Crystal record: Rh3Cu6In2Sn (C2/m)

This crystal was built from RhCu2In (P4/mmm) by replacing 33.3% of the In by Sn in an ordered pattern.

How was it computed?
We optimised the atoms and lattice with plane-wave r2SCAN, keeping the symmetry. For comparison we relaxed it with the hybrid HSE06 and PBEsol.

Computing times, on virtual CPUs of a shared AMD EPYC server
Method | k-points | One run
r2SCAN | 7×7×5 | 2.3 min on 1 CPU
PBEsol | 7×7×5 | 1.9 min on 1 CPU
r2SCAN+D3(BJ)-ATM | 7×7×5 | 90 s on 1 CPU
HSE06 | 7×7×5 | 1.7 min on 12 CPUs
HISS | 7×7×5 | 1.8 min on 12 CPUs
One run is the wall time to compute the 12-atom cell from scratch, at fixed geometry with those k-points, plus any analysis of its bands, orbitals and charges, which differs between methods.

HSE06 tends to make a metal's bands too wide and its moments too large, so a GGA is often nearer to measurement. The density of states is a broadened average over interpolated bands, and can be 20% or more from the value at the Fermi level itself.

Where are the atoms?
data_Rh3Cu6In2Sn
_symmetry_space_group_name_H-M 'C2/m'
_symmetry_Int_Tables_number 12
_cell_length_a 9.516
_cell_length_b 5.379
_cell_length_c 6.658
_cell_angle_alpha 90
_cell_angle_beta 91.73
_cell_angle_gamma 90
loop_
_atom_site_label
_atom_site_fract_x
_atom_site_fract_y
_atom_site_fract_z
Cu1 0.0843 0.2493 0.1664
Cu2 0.25 0.25 0.5
Rh1 0.3357 0 0.1702
Rh2 0 0 0.5
Sn1 0 0.5 0.5
In1 0.833 0 0.1642

What does the calculation predict?
Property | r2SCAN | HSE06 | PBEsol
Formation energy (eV/atom) | −0.185 | −0.284 | −0.172
Volume per atom (Å³) | 14.19 | 14.39 | 13.98
Bulk modulus (GPa) | n/a | n/a | 168
Density of states within 0.4 eV of E_F (states/eV per atom) | 0.29 | 0.25 | 0.30
Shear modulus (GPa) | n/a | n/a | 70
Debye temperature from elasticity (K) | n/a | n/a | 361

It has no band gap in r2SCAN. It has none in HSE06 or HISS either.

What is known of its stability?
At 0 K, r2SCAN finds no imaginary vibration at the zone centre. Its r2SCAN energy of mixing from RhCu2In and RhCu2Sn in the P4/mmm structure is −9 meV/atom.